Computed properties of BaPdInGa (R3m)

This crystal was built from BaPdZnGa (R3m) by replacing Zn by In.

Structure relaxed by r2SCAN in our DFT code. Relaxed separately: PBEsol (our DFT code).

Computing times, on virtual CPUs of a shared AMD EPYC server
Method | k-points | One run
r2SCAN (our DFT code) | 11×11×11 | 1.9 min on 1 CPU
PBEsol (our DFT code) | 11×11×11 | 63 s on 1 CPU
SCAN+rVV10 (VASP) | 11×11×11 | not given
r2SCAN+SOC (our DFT code) | 11×11×11 | 1.9 min on 2 CPUs
HSE06 (our DFT code) | 9×9×9 | 61 s on 8 CPUs
One run is the wall time to compute the 4-atom cell from scratch, at fixed geometry with those k-points, plus any analysis of its bands, orbitals and charges, which differs between methods.

The plasma energy is the unscreened one, from the bands' slopes on the Fermi surface, which was sampled on a fine grid of its own, and not on the k-mesh. It is not the plasmon's energy, which is shifted by transitions between bands. Among metals that have been measured, Drude fits to optical data mostly come within 10% of such values for simple and noble metals. They are up to about 40% lower for transition metals and their compounds, and lower still for strongly correlated ones. The mean over directions is a root mean square, and can be far from the value in any one direction: here the values in the basal plane and along c differ by a factor of up to 1.6. The resistivity is only the part that phonons cause in a perfect, ordered crystal, by the Boltzmann equation with harmonic phonons and no thermal expansion. In tests, half of 74 compounds measured 1.1 to 2 times r2SCAN's value, or 1.2 to 2.1 times PBEsol's, in part from their defects. A quarter measured more, carbides often several times as much, and a few about a third less than was computed. The mean over directions is the inverse of the mean conductivity, and is near a polycrystal's value.

The crystal is trigonal (R3m). Its primitive cell in JSON:
{"lattice_angstrom": [[-4.5141, 0.0, 0.0], [2.2571, -3.9093, 0.0], [2.2571, 1.3031, 6.1218]], "species": ["In", "Ga", "Pd", "Ba"], "fractional": [[0.4043, 0.2022, 0.6065], [0.9314, 0.4657, 0.397], [0.6188, 0.8094, 0.4283], [0.0081, 0.004, 0.0121]]}

At 0 K, r2SCAN finds no imaginary vibration in a supercell of 256 atoms.

Property | Method and value
Formation energy (eV/atom) | r2SCAN gives −0.609, PBEsol gives −0.545
Volume per atom (Å³) | r2SCAN gives 27.01, PBEsol gives 26.06
Resistivity from phonons at 300 K (mean over directions), in μΩ cm | r2SCAN gives 64.2, PBEsol gives 58.5
Drude plasma energy (mean over directions), in eV | r2SCAN gives 4.37, PBEsol gives 4.33

It has no band gap in r2SCAN. It has none in HSE06 either.